Crystal record: ZnCd4Se5 (I-4)

This crystal was modelled from MgCd4Se5 (I-4; itself a constructed crystal) by replacing Mg by Zn.

Method
PBEsol: plane-wave DFT (VASP), gave the structure
G0W0@PBE: many-body GW (VASP), at the PBEsol geometry
PET-OMAD-S: machine-learned potential, relaxed for itself

Computing times, on virtual CPUs of a shared Intel Xeon server
Method | k-points | One run
PBEsol (VASP) | 5×5×5 | 2.9 min on 1 CPU
r2SCAN-L (VASP) | 5×5×5 | 2.6 min on 4 CPUs
TPSSh (VASP) | 3×3×3 | 3.2 min on 16 CPUs
HSE06 (VASP) | 3×3×3 | 2.3 min on 16 CPUs
G0W0@PBE (VASP) | 3×3×3 | 42 min on 16 CPUs
evGW0@r2SCAN (VASP) | 2×2×2 | 14 min on 16 CPUs
PET-OMAD-S | n/a | under 1 s on 1 CPU
One run is the wall time to compute the 10-atom cell from scratch, at fixed geometry with those k-points, plus any analysis of its bands, orbitals and charges, which differs between methods.

The G0W0@PBE gap is rough, as its basis and k-mesh aren't fully converged.

Structure
The crystal is tetragonal (I-4). Its primitive cell in POSCAR format:
ZnCd4Se5
1.0
-4.7379 4.7379 3.0012
4.7379 -4.7379 3.0012
4.7379 4.7379 -3.0012
Zn Se Cd
1 5 4
Direct
0 0 0
0.75 0.25 0.5
0.3266 0.0427 0.9026
0.576 0.6734 0.7162
0.1401 0.424 0.0974
0.9573 0.8599 0.2838
0.6015 0.7959 0.3967
0.7951 0.3985 0.1944
0.3992 0.2049 0.6033
0.2041 0.6008 0.8056

Properties
Property | PBEsol | G0W0@PBE | PET-OMAD-S
Band gap (eV) | 0.58 | 1.50 | n/a
Formation energy (eV/atom) | −0.578 | n/a | −0.584
Volume per atom (Å³) | 26.95 | n/a | 26.87
Bulk modulus (GPa) | 55 | n/a | 54
Harmonic-mean electron mass (m_e) | 0.056 | n/a | n/a

In PBEsol the gap is direct; the valence edge is mainly Se p; the conduction edge is mainly Cd s and Se s. The self-consistent evGW0@r2SCAN in the program VASP gives a band gap of 1.73 eV.

Experiment
A sample of this composition has been made, with a cell that fits P63mc (Kissinger et al., 2011).

Stability
At 0 K, PBEsol finds no imaginary vibration at the zone centre.